Relaxed structures: CeSiO4

In CeSiO4, a fraction x of the Si atoms was replaced by Sn. Every composition used one cell of 12 atoms with 2 of these sites, and the atoms and the lattice relaxed.

CeSiO4 (I41/amd), relaxed in PBE (VASP):
{"group": "I4_1/amd", "origin": 2, "cell": {"a": 7.054, "c": 6.277}, "sites": [["Ce", "4a", 0, 0.25, 0.875], ["O", "16h", 0, 0.0712, 0.2058], ["Si", "4b", 0, 0.25, 0.375]]}
